Relaxed structures: CaZn3Al4

In CaZn3Al4, every Ca atom was replaced by Sr, Y or Ba. Each began in the structure of CaZn3Al4, and the atoms and the lattice relaxed within its symmetry.

CaZn3Al4 (P4/mmm), relaxed in PBEsol (our DFT code):
{"group": "P4/mmm", "cell": {"a": 4.174, "c": 8.357}, "sites": [["Al", "4i", 0, 0.5, 0.3218], ["Ca", "1a", 0, 0, 0], ["Zn", "1b", 0, 0, 0.5], ["Zn", "2h", 0.5, 0.5, 0.1437]]}

CaZn3Al4 (P4/mmm), relaxed in vdW-DF3-opt1 (Quantum ESPRESSO):
{"group": "P4/mmm", "cell": {"a": 4.177, "c": 8.349}, "sites": [["Al", "4i", 0, 0.5, 0.3208], ["Ca", "1a", 0, 0, 0], ["Zn", "1b", 0, 0, 0.5], ["Zn", "2h", 0.5, 0.5, 0.1432]]}

CaZn3Al4 (P4/mmm), relaxed in LDA (VASP):
{"group": "P4/mmm", "cell": {"a": 4.142, "c": 8.231}, "sites": [["Al", "4i", 0, 0.5, 0.321], ["Ca", "1a", 0, 0, 0], ["Zn", "1b", 0, 0, 0.5], ["Zn", "2h", 0.5, 0.5, 0.1437]]}

CaZn3Al4 (P4/mmm), relaxed in r2SCAN+SOC (our DFT code):
{"group": "P4/mmm", "cell": {"a": 4.199, "c": 8.356}, "sites": [["Al", "4i", 0, 0.5, 0.3225], ["Ca", "1a", 0, 0, 0], ["Zn", "1b", 0, 0, 0.5], ["Zn", "2h", 0.5, 0.5, 0.1451]]}

CaZn3Al4 (P4/mmm), relaxed in HSE06 (our DFT code):
{"group": "P4/mmm", "cell": {"a": 4.244, "c": 8.417}, "sites": [["Al", "4i", 0, 0.5, 0.3241], ["Ca", "1a", 0, 0, 0], ["Zn", "1b", 0, 0, 0.5], ["Zn", "2h", 0.5, 0.5, 0.146]]}

CaZn3Al4 (P4/mmm), relaxed in HSEsol (our DFT code):
{"group": "P4/mmm", "cell": {"a": 4.21, "c": 8.326}, "sites": [["Al", "4i", 0, 0.5, 0.3235], ["Ca", "1a", 0, 0, 0], ["Zn", "1b", 0, 0, 0.5], ["Zn", "2h", 0.5, 0.5, 0.1455]]}

SrZn3Al4 (P4/mmm), relaxed in PBEsol (our DFT code):
{"group": "P4/mmm", "cell": {"a": 4.266, "c": 8.305}, "sites": [["Al", "4i", 0, 0.5, 0.325], ["Sr", "1a", 0, 0, 0], ["Zn", "1b", 0, 0, 0.5], ["Zn", "2h", 0.5, 0.5, 0.1482]]}

SrZn3Al4 (P4/mmm), relaxed in LDA (VASP):
{"group": "P4/mmm", "cell": {"a": 4.225, "c": 8.219}, "sites": [["Al", "4i", 0, 0.5, 0.3243], ["Sr", "1a", 0, 0, 0], ["Zn", "1b", 0, 0, 0.5], ["Zn", "2h", 0.5, 0.5, 0.1479]]}

SrZn3Al4 (P4/mmm), relaxed in r2SCAN+SOC (our DFT code):
{"group": "P4/mmm", "cell": {"a": 4.28, "c": 8.376}, "sites": [["Al", "4i", 0, 0.5, 0.326], ["Sr", "1a", 0, 0, 0], ["Zn", "1b", 0, 0, 0.5], ["Zn", "2h", 0.5, 0.5, 0.1496]]}

SrZn3Al4 (P4/mmm), relaxed in HSE06 (our DFT code):
{"group": "P4/mmm", "cell": {"a": 4.332, "c": 8.384}, "sites": [["Al", "4i", 0, 0.5, 0.3267], ["Sr", "1a", 0, 0, 0], ["Zn", "1b", 0, 0, 0.5], ["Zn", "2h", 0.5, 0.5, 0.15]]}

SrZn3Al4 (P4/mmm), relaxed in HSEsol (our DFT code):
{"group": "P4/mmm", "cell": {"a": 4.291, "c": 8.298}, "sites": [["Al", "4i", 0, 0.5, 0.3259], ["Sr", "1a", 0, 0, 0], ["Zn", "1b", 0, 0, 0.5], ["Zn", "2h", 0.5, 0.5, 0.1492]]}

YZn3Al4 (P4/mmm), relaxed in PBEsol (our DFT code):
{"group": "P4/mmm", "cell": {"a": 4.205, "c": 7.996}, "sites": [["Al", "4i", 0, 0.5, 0.3197], ["Y", "1a", 0, 0, 0], ["Zn", "1b", 0, 0, 0.5], ["Zn", "2h", 0.5, 0.5, 0.1455]]}

YZn3Al4 (P4/mmm), relaxed in LDA (VASP):
{"group": "P4/mmm", "cell": {"a": 4.165, "c": 7.926}, "sites": [["Al", "4i", 0, 0.5, 0.3192], ["Y", "1a", 0, 0, 0], ["Zn", "1b", 0, 0, 0.5], ["Zn", "2h", 0.5, 0.5, 0.1454]]}

YZn3Al4 (P4/mmm), relaxed in r2SCAN+SOC (our DFT code):
{"group": "P4/mmm", "cell": {"a": 4.219, "c": 8.039}, "sites": [["Al", "4i", 0, 0.5, 0.3204], ["Y", "1a", 0, 0, 0], ["Zn", "1b", 0, 0, 0.5], ["Zn", "2h", 0.5, 0.5, 0.1459]]}

YZn3Al4 (P4/mmm), relaxed in HSE06 (our DFT code):
{"group": "P4/mmm", "cell": {"a": 4.255, "c": 8.069}, "sites": [["Al", "4i", 0, 0.5, 0.3209], ["Y", "1a", 0, 0, 0], ["Zn", "1b", 0, 0, 0.5], ["Zn", "2h", 0.5, 0.5, 0.146]]}

YZn3Al4 (P4/mmm), relaxed in HSEsol (our DFT code):
{"group": "P4/mmm", "cell": {"a": 4.216, "c": 8.008}, "sites": [["Al", "4i", 0, 0.5, 0.3203], ["Y", "1a", 0, 0, 0], ["Zn", "1b", 0, 0, 0.5], ["Zn", "2h", 0.5, 0.5, 0.1454]]}

BaZn3Al4 (P4/mmm), relaxed in vdW-DF3-opt1 (Quantum ESPRESSO):
{"group": "P4/mmm", "cell": {"a": 4.352, "c": 8.392}, "sites": [["Al", "4i", 0, 0.5, 0.3277], ["Ba", "1a", 0, 0, 0], ["Zn", "1b", 0, 0, 0.5], ["Zn", "2h", 0.5, 0.5, 0.1523]]}

BaZn3Al4 (P4/mmm), relaxed in LDA (VASP):
{"group": "P4/mmm", "cell": {"a": 4.302, "c": 8.296}, "sites": [["Al", "4i", 0, 0.5, 0.3275], ["Ba", "1a", 0, 0, 0], ["Zn", "1b", 0, 0, 0.5], ["Zn", "2h", 0.5, 0.5, 0.1521]]}

BaZn3Al4 (P4/mmm), relaxed in r2SCAN+SOC (our DFT code):
{"group": "P4/mmm", "cell": {"a": 4.366, "c": 8.473}, "sites": [["Al", "4i", 0, 0.5, 0.33], ["Ba", "1a", 0, 0, 0], ["Zn", "1b", 0, 0, 0.5], ["Zn", "2h", 0.5, 0.5, 0.1552]]}

BaZn3Al4 (P4/mmm), relaxed in HSE06 (our DFT code):
{"group": "P4/mmm", "cell": {"a": 4.414, "c": 8.464}, "sites": [["Al", "4i", 0, 0.5, 0.3297], ["Ba", "1a", 0, 0, 0], ["Zn", "1b", 0, 0, 0.5], ["Zn", "2h", 0.5, 0.5, 0.1542]]}

BaZn3Al4 (P4/mmm), relaxed in HSEsol (our DFT code):
{"group": "P4/mmm", "cell": {"a": 4.369, "c": 8.378}, "sites": [["Al", "4i", 0, 0.5, 0.3287], ["Ba", "1a", 0, 0, 0], ["Zn", "1b", 0, 0, 0.5], ["Zn", "2h", 0.5, 0.5, 0.1531]]}

BaZn3Al4 (P4/mmm), held on the lattice of CaZn3Al4, relaxed in r2SCAN (our DFT code):
{"group": "P4/mmm", "cell": {"a": 4.198, "c": 8.36}, "sites": [["Al", "4i", 0, 0.5, 0.3289], ["Ba", "1a", 0, 0, 0], ["Zn", "1b", 0, 0, 0.5], ["Zn", "2h", 0.5, 0.5, 0.1524]]}

BaZn3Al4 (P4/mmm), held on the lattice of CaZn3Al4, relaxed in PBEsol (our DFT code):
{"group": "P4/mmm", "cell": {"a": 4.174, "c": 8.357}, "sites": [["Al", "4i", 0, 0.5, 0.3276], ["Ba", "1a", 0, 0, 0], ["Zn", "1b", 0, 0, 0.5], ["Zn", "2h", 0.5, 0.5, 0.1499]]}

BaZn3Al4 (P4/mmm), held on the lattice of CaZn3Al4, relaxed in LDA (VASP):
{"group": "P4/mmm", "cell": {"a": 4.141, "c": 8.231}, "sites": [["Al", "4i", 0, 0.5, 0.3271], ["Ba", "1a", 0, 0, 0], ["Zn", "1b", 0, 0, 0.5], ["Zn", "2h", 0.5, 0.5, 0.15]]}

BaZn3Al4 (P4/mmm), held on the lattice of CaZn3Al4, relaxed in r2SCAN+SOC (our DFT code):
{"group": "P4/mmm", "cell": {"a": 4.199, "c": 8.356}, "sites": [["Al", "4i", 0, 0.5, 0.3291], ["Ba", "1a", 0, 0, 0], ["Zn", "1b", 0, 0, 0.5], ["Zn", "2h", 0.5, 0.5, 0.1526]]}

BaZn3Al4 (P4/mmm), held on the lattice of CaZn3Al4, relaxed in HSE06 (our DFT code):
{"group": "P4/mmm", "cell": {"a": 4.245, "c": 8.418}, "sites": [["Al", "4i", 0, 0.5, 0.3294], ["Ba", "1a", 0, 0, 0], ["Zn", "1b", 0, 0, 0.5], ["Zn", "2h", 0.5, 0.5, 0.152]]}

BaZn3Al4 (P4/mmm), held on the lattice of CaZn3Al4, relaxed in HSEsol (our DFT code):
{"group": "P4/mmm", "cell": {"a": 4.21, "c": 8.326}, "sites": [["Al", "4i", 0, 0.5, 0.3286], ["Ba", "1a", 0, 0, 0], ["Zn", "1b", 0, 0, 0.5], ["Zn", "2h", 0.5, 0.5, 0.1511]]}
